Relaxed structures: TiRu4Al3

In TiRu4Al3, every Ru atom was replaced by Cu, Rh or Pt. Each began in the structure of TiRu4Al3, and the atoms and the lattice relaxed within its symmetry.

TiRu4Al3 (I4/mmm), relaxed in N12 (VASP):
{"group": "I4/mmm", "cell": {"a": 4.236, "c": 11.936}, "sites": [["Al", "2b", 0, 0, 0.5], ["Al", "4e", 0, 0, 0.2515], ["Ru", "8g", 0, 0.5, 0.1268], ["Ti", "2a", 0, 0, 0]]}

TiRu4Al3 (I4/mmm), relaxed in rVV10 (VASP):
{"group": "I4/mmm", "cell": {"a": 4.311, "c": 12.13}, "sites": [["Al", "2b", 0, 0, 0.5], ["Al", "4e", 0, 0, 0.2502], ["Ru", "8g", 0, 0.5, 0.1276], ["Ti", "2a", 0, 0, 0]]}

TiRu4Al3 (I4/mmm), relaxed in r2SCAN+SOC (our DFT code):
{"group": "I4/mmm", "cell": {"a": 4.257, "c": 11.971}, "sites": [["Al", "2b", 0, 0, 0.5], ["Al", "4e", 0, 0, 0.2505], ["Ru", "8g", 0, 0.5, 0.1275], ["Ti", "2a", 0, 0, 0]]}

TiRu4Al3 (I4/mmm), relaxed in HSEsol (our DFT code):
{"group": "I4/mmm", "cell": {"a": 4.216, "c": 11.839}, "sites": [["Al", "2b", 0, 0, 0.5], ["Al", "4e", 0, 0, 0.2505], ["Ru", "8g", 0, 0.5, 0.1272], ["Ti", "2a", 0, 0, 0]]}

TiCu4Al3 (I4/mmm), relaxed in PBEsol (our DFT code):
{"group": "I4/mmm", "cell": {"a": 4.005, "c": 13.114}, "sites": [["Al", "2b", 0, 0, 0.5], ["Al", "4e", 0, 0, 0.2453], ["Cu", "8g", 0, 0.5, 0.1298], ["Ti", "2a", 0, 0, 0]]}

TiCu4Al3 (I4/mmm), relaxed in rVV10 (VASP):
{"group": "I4/mmm", "cell": {"a": 4.021, "c": 13.676}, "sites": [["Al", "2b", 0, 0, 0.5], ["Al", "4e", 0, 0, 0.245], ["Cu", "8g", 0, 0.5, 0.1301], ["Ti", "2a", 0, 0, 0]]}

TiCu4Al3 (I4/mmm), relaxed in r2SCAN+SOC (our DFT code):
{"group": "I4/mmm", "cell": {"a": 4.047, "c": 12.935}, "sites": [["Al", "2b", 0, 0, 0.5], ["Al", "4e", 0, 0, 0.2457], ["Cu", "8g", 0, 0.5, 0.1301], ["Ti", "2a", 0, 0, 0]]}

TiCu4Al3 (I4/mmm), relaxed in HSE06 (our DFT code) (doubtful: it relaxed to a cell whose proportions differ from the given one's by over 8%):
{"group": "I4/mmm", "cell": {"a": 4.195, "c": 12.242}, "sites": [["Al", "2b", 0, 0, 0.5], ["Al", "4e", 0, 0, 0.2452], ["Cu", "8g", 0, 0.5, 0.1268], ["Ti", "2a", 0, 0, 0]]}

TiRh4Al3 (I4/mmm), relaxed in PBEsol (our DFT code):
{"group": "I4/mmm", "cell": {"a": 4.248, "c": 11.962}, "sites": [["Al", "2b", 0, 0, 0.5], ["Al", "4e", 0, 0, 0.2514], ["Rh", "8g", 0, 0.5, 0.1262], ["Ti", "2a", 0, 0, 0]]}

TiRh4Al3 (I4/mmm), relaxed in rVV10 (VASP):
{"group": "I4/mmm", "cell": {"a": 4.322, "c": 12.144}, "sites": [["Al", "2b", 0, 0, 0.5], ["Al", "4e", 0, 0, 0.2515], ["Rh", "8g", 0, 0.5, 0.1264], ["Ti", "2a", 0, 0, 0]]}

TiRh4Al3 (I4/mmm), relaxed in r2SCAN+SOC (our DFT code):
{"group": "I4/mmm", "cell": {"a": 4.262, "c": 12.006}, "sites": [["Al", "2b", 0, 0, 0.5], ["Al", "4e", 0, 0, 0.2517], ["Rh", "8g", 0, 0.5, 0.1262], ["Ti", "2a", 0, 0, 0]]}

TiRh4Al3 (I4/mmm), relaxed in HSE06 (our DFT code):
{"group": "I4/mmm", "cell": {"a": 4.256, "c": 11.908}, "sites": [["Al", "2b", 0, 0, 0.5], ["Al", "4e", 0, 0, 0.2517], ["Rh", "8g", 0, 0.5, 0.126], ["Ti", "2a", 0, 0, 0]]}

TiPt4Al3 (I4/mmm), relaxed in PBEsol (our DFT code):
{"group": "I4/mmm", "cell": {"a": 4.573, "c": 11.216}, "sites": [["Al", "2b", 0, 0, 0.5], ["Al", "4e", 0, 0, 0.2497], ["Pt", "8g", 0, 0.5, 0.1249], ["Ti", "2a", 0, 0, 0]]}

TiPt4Al3 (I4/mmm), relaxed in N12 (VASP):
{"group": "I4/mmm", "cell": {"a": 4.568, "c": 11.216}, "sites": [["Al", "2b", 0, 0, 0.5], ["Al", "4e", 0, 0, 0.2507], ["Pt", "8g", 0, 0.5, 0.1251], ["Ti", "2a", 0, 0, 0]]}

TiPt4Al3 (I4/mmm), relaxed in rVV10 (VASP):
{"group": "I4/mmm", "cell": {"a": 4.657, "c": 11.43}, "sites": [["Al", "2b", 0, 0, 0.5], ["Al", "4e", 0, 0, 0.2498], ["Pt", "8g", 0, 0.5, 0.125], ["Ti", "2a", 0, 0, 0]]}

TiPt4Al3 (I4/mmm), relaxed in r2SCAN+SOC (our DFT code):
{"group": "I4/mmm", "cell": {"a": 4.582, "c": 11.261}, "sites": [["Al", "2b", 0, 0, 0.5], ["Al", "4e", 0, 0, 0.2508], ["Pt", "8g", 0, 0.5, 0.125], ["Ti", "2a", 0, 0, 0]]}

TiPt4Al3 (I4/mmm), relaxed in HSEsol (our DFT code):
{"group": "I4/mmm", "cell": {"a": 4.551, "c": 11.171}, "sites": [["Al", "2b", 0, 0, 0.5], ["Al", "4e", 0, 0, 0.2503], ["Pt", "8g", 0, 0.5, 0.1248], ["Ti", "2a", 0, 0, 0]]}

TiPt4Al3 (I4/mmm), relaxed in HSE06 (our DFT code):
{"group": "I4/mmm", "cell": {"a": 4.579, "c": 11.244}, "sites": [["Al", "2b", 0, 0, 0.5], ["Al", "4e", 0, 0, 0.2504], ["Pt", "8g", 0, 0.5, 0.1249], ["Ti", "2a", 0, 0, 0]]}

TiPt4Al3 (I4/mmm), held on the lattice of TiRu4Al3, relaxed in r2SCAN (our DFT code):
{"group": "I4/mmm", "cell": {"a": 4.256, "c": 11.975}, "sites": [["Al", "2b", 0, 0, 0.5], ["Al", "4e", 0, 0, 0.2513], ["Pt", "8g", 0, 0.5, 0.1267], ["Ti", "2a", 0, 0, 0]]}

TiPt4Al3 (I4/mmm), held on the lattice of TiRu4Al3, relaxed in PBEsol (our DFT code):
{"group": "I4/mmm", "cell": {"a": 4.241, "c": 11.938}, "sites": [["Al", "2b", 0, 0, 0.5], ["Al", "4e", 0, 0, 0.2507], ["Pt", "8g", 0, 0.5, 0.1267], ["Ti", "2a", 0, 0, 0]]}

TiPt4Al3 (I4/mmm), held on the lattice of TiRu4Al3, relaxed in rVV10 (VASP):
{"group": "I4/mmm", "cell": {"a": 4.311, "c": 12.131}, "sites": [["Al", "2b", 0, 0, 0.5], ["Al", "4e", 0, 0, 0.2508], ["Pt", "8g", 0, 0.5, 0.1268], ["Ti", "2a", 0, 0, 0]]}

TiPt4Al3 (I4/mmm), held on the lattice of TiRu4Al3, relaxed in r2SCAN+SOC (our DFT code):
{"group": "I4/mmm", "cell": {"a": 4.257, "c": 11.971}, "sites": [["Al", "2b", 0, 0, 0.5], ["Al", "4e", 0, 0, 0.2511], ["Pt", "8g", 0, 0.5, 0.1266], ["Ti", "2a", 0, 0, 0]]}

TiPt4Al3 (I4/mmm), held on the lattice of TiRu4Al3, relaxed in HSE06 (our DFT code):
{"group": "I4/mmm", "cell": {"a": 4.242, "c": 11.918}, "sites": [["Al", "2b", 0, 0, 0.5], ["Al", "4e", 0, 0, 0.2514], ["Pt", "8g", 0, 0.5, 0.1261], ["Ti", "2a", 0, 0, 0]]}
